Relaxed structures: TiSiN2O

One point defect at a time was put into TiSiN2O: N vacancy (next to 2 Si and 1 Ti); O vacancy; Li interstitial. The perfect cell has 30 atoms. Its lattice was held, and the atoms relaxed.

A neutral N vacancy (next to 2 Si and 1 Ti) in TiSiN2O (Cc), 30-atom cell, spin-polarized, relaxed in PBE (VASP):
29
Lattice="-4.8 2.9235 -5.1237 4.8063 2.9235 -5.1297 0.0031 -5.847 -5.1267" pbc="T T T"
O 0.162 1.164 -14.031
O 0.138 -1.004 -11.686
Si 1.754 -0.769 -11.464
Ti -1.674 -0.93 -11.395
N 2.118 -0.642 -9.756
N -2.12 -0.777 -9.537
O 0.091 1.162 -9.073
Si 1.698 0.833 -8.903
Si -3.034 -2.096 -8.818
Ti 3.133 -2 -8.814
Ti -1.711 0.957 -8.831
N 2.079 0.612 -7.216
N -2.648 3.512 -7.227
N 2.635 3.753 -7.056
N 2.569 -2.174 -7
N -2.26 0.723 -7.002
O 0.043 -1.21 -6.558
Ti -1.768 -1.046 -6.411
Si 1.65 -0.843 -6.339
Ti 3.073 2.019 -6.302
Si -3.113 2.087 -6.322
N 2.064 -0.616 -4.67
N -2.68 2.32 -4.644
N -2.195 -0.812 -4.51
N 2.632 2.157 -4.455
O 0.106 1.17 -3.941
Si 1.706 0.835 -3.771
Ti -1.695 0.883 -3.789
O 0.069 -1.101 -1.365

A neutral O vacancy in TiSiN2O (Cc), 30-atom cell, relaxed in PBE (VASP):
29
Lattice="-4.8 2.9235 -5.1237 4.8063 2.9235 -5.1297 0.0031 -5.847 -5.1267" pbc="T T T"
O 0.108 1.004 -14.249
O 0.118 -1.197 -11.637
Si 1.718 -0.839 -11.467
Ti -1.705 -0.959 -11.427
N 2.148 -0.582 -9.798
N -2.2 -0.752 -9.585
O 0.123 1.192 -9.107
Si -3.073 -2.106 -8.907
Ti 3.085 -2.017 -8.861
Si 1.726 0.861 -8.904
Ti -1.7 0.973 -8.883
N -2.701 -2.306 -7.223
N 2.115 0.623 -7.224
N -2.774 3.544 -7.208
N 2.631 -2.149 -7.007
N -2.175 0.781 -7.037
N 2.7 3.712 -7.026
O 0.091 -1.145 -6.563
Ti -1.7 -0.923 -6.309
Si 1.696 -0.83 -6.339
Si -3.083 2.083 -6.301
Ti 3.089 1.976 -6.233
N 2.043 -0.588 -4.653
N -2.516 2.313 -4.655
N 2.424 2.175 -4.453
N -2.111 -0.736 -4.426
Si 1.412 0.844 -3.753
Ti -1.552 0.922 -3.7
O 0.104 -1.191 -1.225

A neutral Li interstitial in TiSiN2O (Cc), 30-atom cell, spin-polarized, relaxed in PBE (VASP):
31
Lattice="-4.8 2.9235 -5.1237 4.8063 2.9235 -5.1297 0.0031 -5.847 -5.1267" pbc="T T T"
O 0.127 -1.186 -11.677
Si 1.721 -0.851 -11.454
Ti -1.659 -0.961 -11.39
N 2.071 -0.644 -9.768
N -2.161 -0.792 -9.556
O -4.695 -1.714 -9.052
O 0.071 1.157 -9.104
Si -3.105 -2.093 -8.878
Ti 3.112 -2.007 -8.864
Si 1.669 0.808 -8.886
Ti -1.724 0.928 -8.84
Li 0.303 -3.129 -7.357
N -2.681 -2.32 -7.208
N 2.035 0.579 -7.206
N -2.712 3.549 -7.193
N 2.543 -2.216 -7.016
N -2.159 0.801 -6.992
N 2.689 3.721 -6.984
O 0.095 -1.36 -6.545
Ti -1.722 -0.918 -6.263
Si 1.671 -0.865 -6.322
Ti 3.104 1.971 -6.32
Si -3.113 2.086 -6.313
N 2.009 -0.622 -4.64
N -2.729 2.308 -4.642
N -2.183 -0.824 -4.416
N 2.671 2.126 -4.445
Si 1.716 0.847 -3.76
O 0.139 1.386 -3.756
Ti -1.703 0.911 -3.74
O 0.099 -1.191 -1.414
